Crystal record: Sc3TiNi3Pd (C2/c)

Sc3TiNi3Pd was modelled from Sc3TiPd4 (I4/mmm) by replacing 75% of the Pd by Ni in an ordered pattern.

VASP relaxed the cell in PBEsol, with PBE PAW potentials (Sc_sv, Ti_sv, Ni, Pd), a 450 eV cutoff, Gaussian smearing of 0.1 eV. A copy was also relaxed with the machine-learned potential PET-OMat-S.

Computing times, on virtual CPUs of a shared Intel Xeon server
Method | k-points | One run
PBEsol (VASP) | 5×5×5 | 2.3 min on 8 CPUs
PET-OMat-S | n/a | under 1 s on 1 CPU
One run is the wall time to compute the 16-atom cell from scratch, at fixed geometry with those k-points, plus any analysis of its bands, orbitals and charges, which differs between methods.

The properties listed below are for a state with no moment on Ni. The density of states is a broadened average over interpolated bands, and can be 20% or more from the value at the Fermi level itself.

The crystal is monoclinic (C2/c). Its primitive cell in extended XYZ format, in Å:
16
Lattice="4.4534 4.4918 0 4.3829 -4.4214 0 2.2267 2.2459 -6.2209" pbc="T T T"
Sc 0 0 0
Sc 4.418 0.035 0
Sc 2.173 2.182 -3.081
Sc 6.699 2.345 -3.081
Sc 4.364 -0.029 -3.14
Sc 8.89 0.135 -3.14
Ti 2.227 2.246 0
Ti 2.191 -2.211 0
Ni 6.662 4.509 -4.917
Ni 6.627 0.053 -4.722
Ni 4.436 2.263 -1.498
Ni 4.401 -2.193 -1.304
Ni 8.854 2.299 -4.857
Ni 2.209 0.018 -1.364
Pd 4.436 2.263 -4.627
Pd 6.627 0.053 -1.594

At 0 K, PET-OMat-S finds no imaginary vibration in a supercell of 64 atoms. Its PBEsol energy of mixing from Sc3TiPd4 and Sc3TiNi4 in the I4/mmm structure is +10 meV/atom.

Property | PBEsol | PET-OMat-S
Formation energy (eV/atom) | −0.520 | −0.519
Volume per atom (Å³) | 15.31 | 15.91
Bulk modulus (GPa) | n/a | 114
Density of states within 0.4 eV of E_F (states/eV per atom) | 0.86 | n/a

It has no band gap in PBEsol, and the states at the Fermi level are mainly Ni d, Sc d and Ti d.